Relaxed structures: SnSi2O6

In SnSi2O6, every Sn atom was replaced by Ti, Zr or Hf. Each began in the structure of SnSi2O6, and the atoms and the lattice relaxed within its symmetry.

ZrSi2O6 (C2), relaxed in PBE (ABINIT):
{"group": "C2", "cell": {"a": 9.977, "b": 5.002, "c": 5.898, "beta": 91.81}, "sites": [["O", "4c", 0.1116, 0.6808, 0.2029], ["O", "4c", 0.1234, 0.2473, 0.8157], ["O", "4c", 0.2306, 0.0765, 0.4308], ["Si", "4c", 0.2471, 0.7669, 0.3453], ["Zr", "2a", 0, 0.457, 0]]}

TiSi2O6 (C2), held on the lattice of SnSi2O6, relaxed in PBE (ABINIT):
{"group": "C2", "cell": {"a": 9.356, "b": 4.958, "c": 5.757, "beta": 90.7}, "sites": [["O", "4c", 0.0926, 0.3271, 0.7867], ["O", "4c", 0.1296, 0.7414, 0.1502], ["O", "4c", 0.2216, 0.9301, 0.559], ["Si", "4c", 0.2395, 0.2355, 0.6594], ["Ti", "2a", 0, 0.5318, 0]]}
